Relaxed structures: SiO2

Films of SiO2 with (001) faces were cut to different thicknesses. Each has the bulk's composition, and bare surfaces. The in-plane lattice was held at the bulk's, and all atoms relaxed.

The (001) surface of SiO2 (P42/mnm), 5.4 Å film, relaxed in PBEsol (GPAW):
12
Lattice="4.2098 0 0 0 4.2098 0 0 0 17.0129" pbc="T T F"
O 3.157 1.052 5.47
O 1.052 3.157 5.47
Si 0 0 6.255
Si 2.105 2.105 6.255
O 1.052 1.052 7.04
O 3.157 3.157 7.04
O 3.157 1.052 9.973
O 1.052 3.157 9.973
Si 0 0 10.758
Si 2.105 2.105 10.758
O 1.052 1.052 11.543
O 3.157 3.157 11.543
